SrTiRu2Si2 (P4mm)

SrTiRu2Si2 was modelled from SrHfRu2Si2 (P4mm; itself made from LaFeSi by substitution) by replacing Hf by Ti.

Method
We optimised the atoms and lattice with plane-wave PBE in VASP, keeping the symmetry. For comparison we relaxed it with the machine-learned potential MACE-MPA-0.

Computing times, on virtual CPUs of a shared server
Method | k-points | One run
PBE (VASP) | 9×9×5 | 87 s on 1 CPU
MACE-MPA-0 | n/a | under 1 s on 1 CPU
One run is the wall time to compute the 6-atom cell from scratch, at fixed geometry with those k-points, plus any analysis of its bands, orbitals and charges, which differs between methods.

The density of states is a broadened average over interpolated bands, and can be 20% or more from the value at the Fermi level itself.

Structure
The crystal is tetragonal (P4mm). Its primitive cell in extended XYZ format, in Å:
6
Lattice="4.1154 0 0 0 -4.1154 0 0 0 -7.2071" pbc="T T T"
Si 2.058 -2.058 -5.716
Si 0 0 -1.141
Sr 2.058 -2.058 -2.501
Ru 0 -2.058 -7.008
Ru 2.058 0 -7.008
Ti 0 0 -5.456

Properties
Property | Method and value
Formation energy (eV/atom) | PBE gives −0.489, MACE-MPA-0 gives −0.486
Volume per atom (Å³) | PBE gives 20.34, MACE-MPA-0 gives 20.06
Bulk modulus (GPa) | MACE-MPA-0 gives 70
Density of states at E_F (states/eV per atom) | PBE gives 0.68

It has no band gap in PBE, and the states at the Fermi level are mainly Ru d and Ti d.

Stability
At 0 K, MACE-MPA-0 finds no imaginary vibration in a supercell of 48 atoms.